Relaxed structures: PtSSe

A uniaxial stress strained PtSSe along [1-100]. Positive strain is tensile. The atoms and the rest of the lattice relaxed, so that the only stress is the imposed one.

PtSSe (P3m1), relaxed in PBE+D3(BJ) (VASP):
{"group": "P3m1", "cell": {"a": 3.676, "c": 18.859}, "sites": [["Pt", "1b", "1/3", "2/3", 0.2489], ["Pt", "1b", "1/3", "2/3", 0.4987], ["Pt", "1b", "1/3", "2/3", 0.7488], ["Pt", "1b", "1/3", "2/3", 0.9989], ["S", "1a", 0, 0, 0.1863], ["S", "1a", 0, 0, 0.4372], ["S", "1a", 0, 0, 0.9364], ["S", "1c", "2/3", "1/3", 0.5605], ["Se", "1a", 0, 0, 0.6784], ["Se", "1c", "2/3", "1/3", 0.0684], ["Se", "1c", "2/3", "1/3", 0.3184], ["Se", "1c", "2/3", "1/3", 0.8192]]}

PtSSe (P3m1), -2% uniaxial strain along [1-100], relaxed in PBE+D3(BJ) (VASP):
{"group": "Cm", "cell": {"a": 6.24, "b": 3.699, "c": 19.075, "beta": 90.85}, "sites": [["Pt", "2a", 0.333, 0, 0.0013], ["Pt", "2a", 0.3333, 0, 0.7513], ["Pt", "2a", 0.3334, 0, 0.2511], ["Pt", "2a", 0.3335, 0, 0.501], ["S", "2a", 0.0001, 0, 0.0638], ["S", "2a", 0.0004, 0, 0.8138], ["S", "2a", 0.0008, 0, 0.5626], ["S", "2a", 0.1661, 0.5, 0.4393], ["Se", "2a", 0.1663, 0.5, 0.9318], ["Se", "2a", 0.1664, 0.5, 0.6817], ["Se", "2a", 0.1667, 0.5, 0.1807], ["Se", "2a", 0.5, 0.5, 0.3215]]}

PtSSe (P3m1), -1% uniaxial strain along [1-100], relaxed in PBE+D3(BJ) (VASP):
{"group": "Cm", "cell": {"a": 6.303, "b": 3.687, "c": 18.963, "beta": 90.42}, "sites": [["Pt", "2a", 0.3332, 0, 0.0012], ["Pt", "2a", 0.3333, 0, 0.2512], ["Pt", "2a", 0.3334, 0, 0.5012], ["Pt", "2a", 0.3334, 0, 0.7512], ["S", "2a", 0.0001, 0, 0.0637], ["S", "2a", 0.0003, 0, 0.8137], ["S", "2a", 0.0003, 0, 0.5627], ["S", "2a", 0.1663, 0.5, 0.4394], ["Se", "2a", 0.1665, 0.5, 0.9317], ["Se", "2a", 0.1666, 0.5, 0.6816], ["Se", "2a", 0.1667, 0.5, 0.1808], ["Se", "2a", 0.5, 0.5, 0.3216]]}

PtSSe (P3m1), +1% uniaxial strain along [1-100], relaxed in PBE+D3(BJ) (VASP):
{"group": "Cm", "cell": {"a": 6.43, "b": 3.665, "c": 18.77, "beta": 90.4}, "sites": [["Pt", "2a", 0.1665, 0.5, 0.0011], ["Pt", "2a", 0.1666, 0.5, 0.7511], ["Pt", "2a", 0.1667, 0.5, 0.2513], ["Pt", "2a", 0.1667, 0.5, 0.5013], ["S", "2a", 0.0001, 0, 0.0635], ["S", "2a", 0.0002, 0, 0.8136], ["S", "2a", 0.0004, 0, 0.5628], ["S", "2a", 0.333, 0, 0.4396], ["Se", "2a", 0.3332, 0, 0.6816], ["Se", "2a", 0.3332, 0, 0.9316], ["Se", "2a", 0.3334, 0, 0.1809], ["Se", "2a", 0.5, 0.5, 0.3216]]}

PtSSe (P3m1), +2% uniaxial strain along [1-100], relaxed in PBE+D3(BJ) (VASP):
{"group": "Cm", "cell": {"a": 6.494, "b": 3.654, "c": 18.686, "beta": 90.77}, "sites": [["Pt", "2a", 0.1664, 0.5, 0.001], ["Pt", "2a", 0.1665, 0.5, 0.751], ["Pt", "2a", 0.1668, 0.5, 0.2513], ["Pt", "2a", 0.1669, 0.5, 0.5014], ["S", "2a", 0.0001, 0, 0.0634], ["S", "2a", 0.0004, 0, 0.8135], ["S", "2a", 0.0009, 0, 0.5628], ["S", "2a", 0.3326, 0, 0.4397], ["Se", "2a", 0.333, 0, 0.6816], ["Se", "2a", 0.333, 0, 0.9317], ["Se", "2a", 0.3335, 0, 0.181], ["Se", "2a", 0.5, 0.5, 0.3216]]}

PtSSe (P3m1), +2% uniaxial strain along [1-100], other dimensions held, relaxed in PBE+D3(BJ) (VASP):
{"group": "Cm", "cell": {"a": 6.494, "b": 3.676, "c": 18.862, "beta": 90.0}, "sites": [["Pt", "2a", 0.1664, 0.5, 0.001], ["Pt", "2a", 0.1665, 0.5, 0.7511], ["Pt", "2a", 0.1667, 0.5, 0.5014], ["Pt", "2a", 0.1667, 0.5, 0.2512], ["S", "2a", 0.3341, 0, 0.4405], ["S", "2a", 0.4986, 0.5, 0.0627], ["S", "2a", 0.4988, 0.5, 0.8128], ["S", "2a", 0.4992, 0.5, 0.5621], ["Se", "2a", 0.3347, 0, 0.6825], ["Se", "2a", 0.3348, 0, 0.9324], ["Se", "2a", 0.3352, 0, 0.1817], ["Se", "2a", 0.4982, 0.5, 0.3206]]}
